Computed properties of CoPt2Cu3 (P3m1)

CoPt2Cu3 was built from CoNi2Cu3 (P3m1; itself made from Cu by substitution) by replacing Ni by Pt.

Method
We optimised the atoms and lattice with plane-wave PBEsol in VASP, keeping the symmetry. We then ran r2SCAN (VASP) on the result. For comparison we relaxed it with the machine-learned potential MACE-MPA-0.

Computing times, on virtual CPUs of a shared Intel Xeon server
Method | k-points | One run
PBEsol (VASP) | 18×18×3 | 58 s on 8 CPUs
r2SCAN (VASP) | 18×18×3 | 11 min on 4 CPUs
MACE-MPA-0 | n/a | under 1 s on 1 CPU
One run is the wall time to compute the 6-atom cell from scratch, at fixed geometry with those k-points, plus any analysis of its bands, orbitals and charges, which differs between methods.

The density of states is a broadened average over interpolated bands, and can be 20% or more from the value at the Fermi level itself. The spins were started parallel, and another order may lie lower.

Structure
data_CoPt2Cu3
_symmetry_space_group_name_H-M 'P3m1'
_symmetry_Int_Tables_number 156
_cell_length_a 2.651
_cell_length_b 2.651
_cell_length_c 12.549
_cell_angle_alpha 90
_cell_angle_beta 90
_cell_angle_gamma 120
loop_
_atom_site_label
_atom_site_fract_x
_atom_site_fract_y
_atom_site_fract_z
Co1 0 0 0.0033
Pt1 0.6667 0.3333 0.3329
Pt2 0.6667 0.3333 0.8361
Cu1 0.3333 0.6667 0.1598
Cu2 0 0 0.5057
Cu3 0.3333 0.6667 0.6622

Properties
Formation energy (eV/atom): PBEsol gives −0.024, MACE-MPA-0 gives −0.045
Spin moment per atom (μB): PBEsol gives 0.32, r2SCAN gives 0.35
Volume per atom (Å³): PBEsol gives 12.73, MACE-MPA-0 gives 13.40
Bulk modulus (GPa): MACE-MPA-0 gives 183
Density of states within 0.4 eV of E_F (states/eV per atom): PBEsol gives 0.70, r2SCAN gives 0.55

It has no band gap in PBEsol, and the states at the Fermi level are mainly Co d and Pt d.

Stability
At 0 K, MACE-MPA-0 finds no imaginary vibration at the zone centre.